Relaxed structures: Ti5NbC2N4

One point defect at a time was put into Ti5NbC2N4: C vacancy (site 2 of 2); N vacancy (site 1 of 4); Nb-on-Ti antisite (site 4 of 5). The perfect cell has 48 atoms. Its lattice was held, and the atoms relaxed.

Ti5NbC2N4 (P3m1), relaxed in r2SCAN+D3(BJ)-ATM:
{"group": "P3m1", "cell": {"a": 3.023, "c": 14.925}, "sites": [["C", "1a", 0, 0, 0.0873], ["C", "1c", "2/3", "1/3", 0.9174], ["N", "1a", 0, 0, 0.574], ["N", "1b", "1/3", "2/3", 0.2528], ["N", "1b", "1/3", "2/3", 0.7532], ["N", "1c", "2/3", "1/3", 0.4143], ["Nb", "1c", "2/3", "1/3", 0.6639], ["Ti", "1a", 0, 0, 0.3332], ["Ti", "1a", 0, 0, 0.8378], ["Ti", "1b", "1/3", "2/3", 0.0028], ["Ti", "1b", "1/3", "2/3", 0.496], ["Ti", "1c", "2/3", "1/3", 0.1671]]}

A neutral C vacancy (site 2 of 2) in Ti5NbC2N4 (P3m1), 48-atom cell, relaxed in r2SCAN (doubtful: the cells may differ in a second way, such as a distortion that only some of them made, so their differences needn't come from the stated change):
{"group": "P3m1", "cell": {"a": 6.061, "c": 14.948}, "sites": [["C", "1c", "2/3", "1/3", 0.0809], ["C", "3d", 0.1653, 0.3305, 0.0816], ["C", "3d", 0.5004, 0.0008, 0.9128], ["N", "1a", 0, 0, 0.422], ["N", "1b", "1/3", "2/3", 0.2405], ["N", "1b", "1/3", "2/3", 0.7493], ["N", "1c", "2/3", "1/3", 0.5862], ["N", "3d", 0.1661, 0.3322, 0.5858], ["N", "3d", 0.3318, 0.1659, 0.2493], ["N", "3d", 0.3322, 0.1661, 0.7475], ["N", "3d", 0.501, 0.0021, 0.4279], ["Nb", "1c", "2/3", "1/3", 0.3379], ["Nb", "3d", 0.1771, 0.3541, 0.3357], ["Ti", "1a", 0, 0, 0.1606], ["Ti", "1a", 0, 0, 0.6678], ["Ti", "1b", "1/3", "2/3", 0.5029], ["Ti", "1b", "1/3", "2/3", 0.9956], ["Ti", "1c", "2/3", "1/3", 0.8354], ["Ti", "3d", 0.003, 0.5015, 0.1626], ["Ti", "3d", 0.1728, 0.3455, 0.828], ["Ti", "3d", 0.3334, 0.1667, 0.5036], ["Ti", "3d", 0.3431, 0.1715, 0.9998], ["Ti", "3d", 0.5003, 0.0006, 0.6681]]}

A neutral C vacancy (site 2 of 2) in Ti5NbC2N4 (P3m1), 48-atom cell, relaxed in PBEsol:
{"group": "P3m1", "cell": {"a": 6.022, "c": 14.83}, "sites": [["C", "1c", "2/3", "1/3", 0.081], ["C", "3d", 0.1659, 0.3317, 0.0816], ["C", "3d", 0.5003, 0.0006, 0.913], ["N", "1a", 0, 0, 0.4248], ["N", "1b", "1/3", "2/3", 0.2466], ["N", "1b", "1/3", "2/3", 0.7492], ["N", "1c", "2/3", "1/3", 0.5857], ["N", "3d", 0.1663, 0.3327, 0.5856], ["N", "3d", 0.332, 0.166, 0.7479], ["N", "3d", 0.3325, 0.1663, 0.2476], ["N", "3d", 0.5, 0.0001, 0.426], ["Nb", "1c", "2/3", "1/3", 0.3373], ["Nb", "3d", 0.168, 0.3359, 0.3365], ["Ti", "1a", 0, 0, 0.1605], ["Ti", "1a", 0, 0, 0.6679], ["Ti", "1b", "1/3", "2/3", 0.5031], ["Ti", "1b", "1/3", "2/3", 0.9961], ["Ti", "1c", "2/3", "1/3", 0.8345], ["Ti", "3d", 0.0016, 0.5008, 0.1633], ["Ti", "3d", 0.1726, 0.3452, 0.8278], ["Ti", "3d", 0.3329, 0.1664, 0.5031], ["Ti", "3d", 0.343, 0.1715, 0.9999], ["Ti", "3d", 0.5004, 0.0007, 0.6679]]}

A neutral C vacancy (site 2 of 2) in Ti5NbC2N4 (P3m1), 48-atom cell, relaxed in r2SCAN+D3(BJ)-ATM (doubtful: the cells may differ in a second way, such as a distortion that only some of them made, so their differences needn't come from the stated change):
{"group": "P3m1", "cell": {"a": 6.046, "c": 14.925}, "sites": [["C", "1c", "2/3", "1/3", 0.0808], ["C", "3d", 0.1653, 0.3306, 0.0815], ["C", "3d", 0.5004, 0.0008, 0.9128], ["N", "1a", 0, 0, 0.422], ["N", "1b", "1/3", "2/3", 0.2405], ["N", "1b", "1/3", "2/3", 0.7493], ["N", "1c", "2/3", "1/3", 0.5863], ["N", "3d", 0.1661, 0.3323, 0.5858], ["N", "3d", 0.3317, 0.1659, 0.2491], ["N", "3d", 0.3322, 0.1661, 0.7476], ["N", "3d", 0.501, 0.0021, 0.428], ["Nb", "1c", "2/3", "1/3", 0.3379], ["Nb", "3d", 0.1769, 0.3539, 0.3357], ["Ti", "1a", 0, 0, 0.1606], ["Ti", "1a", 0, 0, 0.6678], ["Ti", "1b", "1/3", "2/3", 0.503], ["Ti", "1b", "1/3", "2/3", 0.9956], ["Ti", "1c", "2/3", "1/3", 0.8353], ["Ti", "3d", 0.0029, 0.5014, 0.1625], ["Ti", "3d", 0.1726, 0.3452, 0.8281], ["Ti", "3d", 0.3333, 0.1667, 0.5037], ["Ti", "3d", 0.3428, 0.1714, 0.9997], ["Ti", "3d", 0.5003, 0.0005, 0.6682]]}

A neutral N vacancy (site 1 of 4) in Ti5NbC2N4 (P3m1), 48-atom cell, relaxed in r2SCAN:
{"group": "P3m1", "cell": {"a": 6.061, "c": 14.948}, "sites": [["C", "1b", "1/3", "2/3", 0.0842], ["C", "1c", "2/3", "1/3", 0.9134], ["C", "3d", 0.1666, 0.3332, 0.913], ["C", "3d", 0.3326, 0.1663, 0.0836], ["N", "1a", 0, 0, 0.7475], ["N", "1b", "1/3", "2/3", 0.5856], ["N", "1c", "2/3", "1/3", 0.4224], ["N", "3d", 0.0006, 0.5003, 0.2464], ["N", "3d", 0.1673, 0.3347, 0.4249], ["N", "3d", 0.3343, 0.1672, 0.5853], ["N", "3d", 0.5001, 0.0001, 0.7472], ["Nb", "1b", "1/3", "2/3", 0.3351], ["Nb", "3d", 0.3295, 0.1647, 0.335], ["Ti", "1a", 0, 0, 0.0001], ["Ti", "1a", 0, 0, 0.5022], ["Ti", "1b", "1/3", "2/3", 0.8328], ["Ti", "1c", "2/3", "1/3", 0.1622], ["Ti", "1c", "2/3", "1/3", 0.6673], ["Ti", "3d", 0.003, 0.5015, 0.5049], ["Ti", "3d", 0.1665, 0.3329, 0.6661], ["Ti", "3d", 0.172, 0.344, 0.1626], ["Ti", "3d", 0.3328, 0.1664, 0.8337], ["Ti", "3d", 0.5008, 0.0016, 0.9974]]}

A neutral N vacancy (site 1 of 4) in Ti5NbC2N4 (P3m1), 48-atom cell, relaxed in PBEsol:
{"group": "P3m1", "cell": {"a": 6.022, "c": 14.83}, "sites": [["C", "1b", "1/3", "2/3", 0.0838], ["C", "1c", "2/3", "1/3", 0.9136], ["C", "3d", 0.1665, 0.3331, 0.9132], ["C", "3d", 0.3325, 0.1663, 0.0833], ["N", "1a", 0, 0, 0.7476], ["N", "1b", "1/3", "2/3", 0.5856], ["N", "1c", "2/3", "1/3", 0.4239], ["N", "3d", 0.0014, 0.5007, 0.246], ["N", "3d", 0.1665, 0.333, 0.424], ["N", "3d", 0.3341, 0.167, 0.5853], ["N", "3d", 0.5001, 0.0002, 0.7476], ["Nb", "1b", "1/3", "2/3", 0.3348], ["Nb", "3d", 0.3372, 0.1686, 0.3361], ["Ti", "1a", 0, 0, 0.5033], ["Ti", "1a", 0, 0, 0.9997], ["Ti", "1b", "1/3", "2/3", 0.8323], ["Ti", "1c", "2/3", "1/3", 0.1629], ["Ti", "1c", "2/3", "1/3", 0.6669], ["Ti", "3d", 0.004, 0.502, 0.5048], ["Ti", "3d", 0.1667, 0.3334, 0.6663], ["Ti", "3d", 0.1719, 0.3439, 0.1626], ["Ti", "3d", 0.3331, 0.1666, 0.8331], ["Ti", "3d", 0.5008, 0.0016, 0.9973]]}

A neutral N vacancy (site 1 of 4) in Ti5NbC2N4 (P3m1), 48-atom cell, relaxed in r2SCAN+D3(BJ)-ATM:
{"group": "P3m1", "cell": {"a": 6.046, "c": 14.925}, "sites": [["C", "1b", "1/3", "2/3", 0.0841], ["C", "1c", "2/3", "1/3", 0.9134], ["C", "3d", 0.1666, 0.3332, 0.913], ["C", "3d", 0.3325, 0.1663, 0.0836], ["N", "1a", 0, 0, 0.7476], ["N", "1b", "1/3", "2/3", 0.5857], ["N", "1c", "2/3", "1/3", 0.4225], ["N", "3d", 0.0005, 0.5003, 0.2462], ["N", "3d", 0.1673, 0.3347, 0.425], ["N", "3d", 0.3343, 0.1672, 0.5854], ["N", "3d", 0.5001, 0.0001, 0.7473], ["Nb", "1b", "1/3", "2/3", 0.3351], ["Nb", "3d", 0.3291, 0.1646, 0.3349], ["Ti", "1a", 0, 0, 0.5024], ["Ti", "1a", 0, 0, 0], ["Ti", "1b", "1/3", "2/3", 0.8328], ["Ti", "1c", "2/3", "1/3", 0.1622], ["Ti", "1c", "2/3", "1/3", 0.6673], ["Ti", "3d", 0.0029, 0.5014, 0.505], ["Ti", "3d", 0.1665, 0.3329, 0.6662], ["Ti", "3d", 0.1719, 0.3437, 0.1626], ["Ti", "3d", 0.3328, 0.1664, 0.8336], ["Ti", "3d", 0.5008, 0.0015, 0.9974]]}

A neutral Nb-on-Ti antisite (site 4 of 5) in Ti5NbC2N4 (P3m1), 48-atom cell, relaxed in r2SCAN (doubtful: the cells may differ in a second way, such as a distortion that only some of them made, so their differences needn't come from the stated change):
{"group": "P3m1", "cell": {"a": 6.061, "c": 14.948}, "sites": [["C", "1a", 0, 0, 0.9131], ["C", "1c", "2/3", "1/3", 0.0823], ["C", "3d", 0.0005, 0.5003, 0.9133], ["C", "3d", 0.167, 0.3339, 0.0828], ["N", "1a", 0, 0, 0.4321], ["N", "1b", "1/3", "2/3", 0.2512], ["N", "1b", "1/3", "2/3", 0.7471], ["N", "1c", "2/3", "1/3", 0.5847], ["N", "3d", 0.0044, 0.5022, 0.4228], ["N", "3d", 0.1709, 0.3419, 0.5841], ["N", "3d", 0.3366, 0.1683, 0.2446], ["N", "3d", 0.3374, 0.1687, 0.7489], ["Nb", "1a", 0, 0, 0.6646], ["Nb", "1c", "2/3", "1/3", 0.3364], ["Nb", "3d", 0.1552, 0.3105, 0.3353], ["Ti", "1a", 0, 0, 0.1614], ["Ti", "1b", "1/3", "2/3", 0.5043], ["Ti", "1b", "1/3", "2/3", 0.9981], ["Ti", "1c", "2/3", "1/3", 0.834], ["Ti", "3d", 0.167, 0.3339, 0.834], ["Ti", "3d", 0.3335, 0.1667, 0.9976], ["Ti", "3d", 0.3358, 0.1679, 0.5039], ["Ti", "3d", 0.5005, 0.001, 0.1625], ["Ti", "3d", 0.5013, 0.0025, 0.667]]}

A neutral Nb-on-Ti antisite (site 4 of 5) in Ti5NbC2N4 (P3m1), 48-atom cell, relaxed in PBEsol (doubtful: the cells may differ in a second way, such as a distortion that only some of them made, so their differences needn't come from the stated change):
{"group": "P3m1", "cell": {"a": 6.022, "c": 14.83}, "sites": [["C", "1a", 0, 0, 0.9135], ["C", "1c", "2/3", "1/3", 0.0823], ["C", "3d", 0.0005, 0.5003, 0.9137], ["C", "3d", 0.1669, 0.3338, 0.0827], ["N", "1a", 0, 0, 0.4292], ["N", "1b", "1/3", "2/3", 0.2503], ["N", "1b", "1/3", "2/3", 0.7474], ["N", "1c", "2/3", "1/3", 0.5848], ["N", "3d", 0.0029, 0.5014, 0.423], ["N", "3d", 0.1704, 0.3408, 0.5838], ["N", "3d", 0.3355, 0.1678, 0.2452], ["N", "3d", 0.3374, 0.1687, 0.7493], ["Nb", "1a", 0, 0, 0.6653], ["Nb", "1c", "2/3", "1/3", 0.3353], ["Nb", "3d", 0.1591, 0.3181, 0.3353], ["Ti", "1a", 0, 0, 0.1625], ["Ti", "1b", "1/3", "2/3", 0.5045], ["Ti", "1b", "1/3", "2/3", 0.9982], ["Ti", "1c", "2/3", "1/3", 0.8334], ["Ti", "3d", 0.167, 0.334, 0.8336], ["Ti", "3d", 0.3334, 0.1667, 0.9978], ["Ti", "3d", 0.3351, 0.1676, 0.5036], ["Ti", "3d", 0.5005, 0.001, 0.1629], ["Ti", "3d", 0.5009, 0.0019, 0.6669]]}

A neutral Nb-on-Ti antisite (site 4 of 5) in Ti5NbC2N4 (P3m1), 48-atom cell, relaxed in r2SCAN+D3(BJ)-ATM (doubtful: the cells may differ in a second way, such as a distortion that only some of them made, so their differences needn't come from the stated change):
{"group": "P3m1", "cell": {"a": 6.046, "c": 14.925}, "sites": [["C", "1a", 0, 0, 0.9132], ["C", "1c", "2/3", "1/3", 0.0823], ["C", "3d", 0.0005, 0.5003, 0.9133], ["C", "3d", 0.167, 0.3339, 0.0827], ["N", "1a", 0, 0, 0.4321], ["N", "1b", "1/3", "2/3", 0.2511], ["N", "1b", "1/3", "2/3", 0.7472], ["N", "1c", "2/3", "1/3", 0.5848], ["N", "3d", 0.0044, 0.5022, 0.4229], ["N", "3d", 0.1709, 0.3419, 0.5841], ["N", "3d", 0.3366, 0.1683, 0.2444], ["N", "3d", 0.3374, 0.1687, 0.749], ["Nb", "1a", 0, 0, 0.6647], ["Nb", "1c", "2/3", "1/3", 0.3363], ["Nb", "3d", 0.1554, 0.3107, 0.3353], ["Ti", "1a", 0, 0, 0.1614], ["Ti", "1b", "1/3", "2/3", 0.5044], ["Ti", "1b", "1/3", "2/3", 0.9981], ["Ti", "1c", "2/3", "1/3", 0.8339], ["Ti", "3d", 0.167, 0.3339, 0.8339], ["Ti", "3d", 0.3335, 0.1667, 0.9976], ["Ti", "3d", 0.3359, 0.1679, 0.504], ["Ti", "3d", 0.5005, 0.001, 0.1624], ["Ti", "3d", 0.5013, 0.0025, 0.6671]]}
